Crystal record: Ca2ZnCdO4 (P-42m)

This crystal was modelled from CdO (Fm-3m) by relaxing it anew from the zinc blende structure, then replacing 25% of the Cd by Zn in an ordered pattern, then replacing 66.7% of the Cd by Ca in an ordered pattern.

Method
PBE: plane-wave DFT (GPAW), gave the structure
MACE-MPA-0: machine-learned potential, relaxed for itself

Computing times, on virtual CPUs of a shared server
Method | k-points | One run
PBE (GPAW) | 5×5×5 | 3.2 min on 2 CPUs
MACE-MPA-0 | n/a | under 1 s on 1 CPU
One run is the wall time to compute the 8-atom cell from scratch, at fixed geometry with those k-points, plus any analysis of its bands, orbitals and charges, which differs between methods.

Structure
The crystal is tetragonal (P-42m). Its primitive cell in POSCAR format:
Ca2ZnCdO4
1.0
0 3.6699 -3.6699
0 3.6699 3.6699
4.7512 0 0
Zn Ca Cd O
1 2 1 4
Direct
0 0 0
0 0.5 0.5
0.5 0 0.5
0.5 0.5 0
0.2345 0.2345 0.2289
0.2345 0.7655 0.7711
0.7655 0.7655 0.2289
0.7655 0.2345 0.7711

Ca has 4 O at 2.24 Å; Zn has 4 O at 2.04 Å; Cd has 4 O at 2.23 Å.

Stability
At 0 K, MACE-MPA-0 finds no imaginary vibration in a supercell of 64 atoms.

Properties
Property | Method and value
Band gap (eV) | PBE gives 1.54
Formation energy (eV/atom) | PBE gives −1.970, MACE-MPA-0 gives −2.125
Volume per atom (Å³) | PBE gives 16.00, MACE-MPA-0 gives 16.25
Bulk modulus (GPa) | MACE-MPA-0 gives 80
Harmonic-mean electron mass (m_e) | PBE gives 0.315

In PBE the gap is indirect; the valence edge is mainly O p. LDA in the program VASP has no result, as its relaxation didn't settle in 14 steps. r2SCAN in the program VASP has no result, as its relaxation didn't settle in 14 steps.